Relaxed structures: NaAuF4

In NaAuF4, every Na atom was replaced by Li or K. Each began in the structure of NaAuF4, and the atoms and the lattice relaxed within its symmetry.

NaAuF4 (I4/mcm), relaxed in HSE06 (our DFT code):
{"group": "I4/mcm", "cell": {"a": 5.717, "c": 10.567}, "sites": [["Au", "4d", 0, 0.5, 0], ["F", "16l", 0.1694, 0.3306, 0.372], ["Na", "4a", 0, 0, 0.25]]}

NaAuF4 (I4/mcm), relaxed in LDA (SIESTA):
{"group": "I4/mcm", "cell": {"a": 5.449, "c": 10.212}, "sites": [["Au", "4d", 0, 0.5, 0], ["F", "16l", 0.1797, 0.3203, 0.3673], ["Na", "4a", 0, 0, 0.25]]}

LiAuF4 (I4/mcm), unstable to distortion according to a learned potential, relaxed in PBEsol (our DFT code):
{"group": "I4/mcm", "cell": {"a": 5.417, "c": 10.115}, "sites": [["Au", "4d", 0, 0.5, 0], ["F", "16l", 0.1785, 0.3215, 0.3641], ["Li", "4a", 0, 0, 0.25]]}

LiAuF4 (I4/mcm), unstable to distortion according to a learned potential, relaxed in r2SCAN (our DFT code):
{"group": "I4/mcm", "cell": {"a": 5.392, "c": 10.126}, "sites": [["Au", "4d", 0, 0.5, 0], ["F", "16l", 0.179, 0.321, 0.3638], ["Li", "4a", 0, 0, 0.25]]}

LiAuF4 (I4/mcm), unstable to distortion according to a learned potential, relaxed in r2SCAN+D3(BJ) (our DFT code):
{"group": "I4/mcm", "cell": {"a": 5.353, "c": 10.089}, "sites": [["Au", "4d", 0, 0.5, 0], ["F", "16l", 0.1799, 0.3201, 0.3632], ["Li", "4a", 0, 0, 0.25]]}

LiAuF4 (I4/mcm), unstable to distortion according to a learned potential, relaxed in LDA (SIESTA):
{"group": "I4/mcm", "cell": {"a": 5.228, "c": 9.92}, "sites": [["Au", "4d", 0, 0.5, 0], ["F", "16l", 0.1846, 0.3154, 0.3607], ["Li", "4a", 0, 0, 0.25]]}

KAuF4 (I4/mcm), relaxed in HSE06 (our DFT code):
{"group": "I4/mcm", "cell": {"a": 6.131, "c": 11.449}, "sites": [["Au", "4d", 0, 0.5, 0], ["F", "16l", 0.1577, 0.3423, 0.3822], ["K", "4a", 0, 0, 0.25]]}

KAuF4 (I4/mcm), relaxed in r2SCAN (our DFT code):
{"group": "I4/mcm", "cell": {"a": 5.987, "c": 11.404}, "sites": [["Au", "4d", 0, 0.5, 0], ["F", "16l", 0.1629, 0.3371, 0.3812], ["K", "4a", 0, 0, 0.25]]}

KAuF4 (I4/mcm), relaxed in LDA (SIESTA):
{"group": "I4/mcm", "cell": {"a": 5.701, "c": 11.258}, "sites": [["Au", "4d", 0, 0.5, 0], ["F", "16l", 0.1723, 0.3277, 0.3807], ["K", "4a", 0, 0, 0.25]]}
